Relaxed structures: SnPt3SSe7

Biaxial strain was applied to SnPt3SSe7 in the (0001) plane. Positive strain is tensile. The atoms and the rest of the lattice relaxed, so that the only stress is the imposed one.

SnPt3SSe7 (P3m1), +0.8% biaxial strain in the (0001) plane, relaxed in PBE+D3(BJ):
{"group": "P3m1", "cell": {"a": 3.801, "c": 20.087}, "sites": [["Pt", "1c", "2/3", "1/3", 0.2362], ["Pt", "1c", "2/3", "1/3", 0.7611], ["Pt", "1c", "2/3", "1/3", 0.9986], ["S", "1a", 0, 0, 0.5788], ["Se", "1a", 0, 0, 0.0615], ["Se", "1a", 0, 0, 0.2995], ["Se", "1a", 0, 0, 0.8236], ["Se", "1b", "1/3", "2/3", 0.1737], ["Se", "1b", "1/3", "2/3", 0.4266], ["Se", "1b", "1/3", "2/3", 0.698], ["Se", "1b", "1/3", "2/3", 0.9358], ["Sn", "1c", "2/3", "1/3", 0.5065]]}

SnPt3SSe7 (P3m1), +1.6% biaxial strain in the (0001) plane, relaxed in PBE+D3(BJ):
{"group": "P3m1", "cell": {"a": 3.831, "c": 19.83}, "sites": [["Pt", "1c", "2/3", "1/3", 0.2368], ["Pt", "1c", "2/3", "1/3", 0.7605], ["Pt", "1c", "2/3", "1/3", 0.9986], ["S", "1a", 0, 0, 0.5793], ["Se", "1a", 0, 0, 0.0615], ["Se", "1a", 0, 0, 0.3001], ["Se", "1a", 0, 0, 0.823], ["Se", "1b", "1/3", "2/3", 0.1743], ["Se", "1b", "1/3", "2/3", 0.4261], ["Se", "1b", "1/3", "2/3", 0.6974], ["Se", "1b", "1/3", "2/3", 0.9358], ["Sn", "1c", "2/3", "1/3", 0.5066]]}

SnPt3SSe7 (P3m1), +2.4% biaxial strain in the (0001) plane, relaxed in PBE+D3(BJ):
{"group": "P3m1", "cell": {"a": 3.861, "c": 19.578}, "sites": [["Pt", "1c", "2/3", "1/3", 0.2375], ["Pt", "1c", "2/3", "1/3", 0.7599], ["Pt", "1c", "2/3", "1/3", 0.9987], ["S", "1a", 0, 0, 0.5796], ["Se", "1a", 0, 0, 0.0615], ["Se", "1a", 0, 0, 0.3007], ["Se", "1a", 0, 0, 0.8225], ["Se", "1b", "1/3", "2/3", 0.1749], ["Se", "1b", "1/3", "2/3", 0.4255], ["Se", "1b", "1/3", "2/3", 0.6969], ["Se", "1b", "1/3", "2/3", 0.9358], ["Sn", "1c", "2/3", "1/3", 0.5065]]}

SnPt3SSe7 (P3m1), +2.4% biaxial strain in the (0001) plane, other dimensions held, relaxed in PBE+D3(BJ):
{"group": "P3m1", "cell": {"a": 3.861, "c": 20.349}, "sites": [["Pt", "1c", "2/3", "1/3", 0.2343], ["Pt", "1c", "2/3", "1/3", 0.7629], ["Pt", "1c", "2/3", "1/3", 0.9986], ["S", "1a", 0, 0, 0.5775], ["Se", "1a", 0, 0, 0.0594], ["Se", "1a", 0, 0, 0.2956], ["Se", "1a", 0, 0, 0.8235], ["Se", "1b", "1/3", "2/3", 0.1737], ["Se", "1b", "1/3", "2/3", 0.4284], ["Se", "1b", "1/3", "2/3", 0.7017], ["Se", "1b", "1/3", "2/3", 0.9377], ["Sn", "1c", "2/3", "1/3", 0.5067]]}
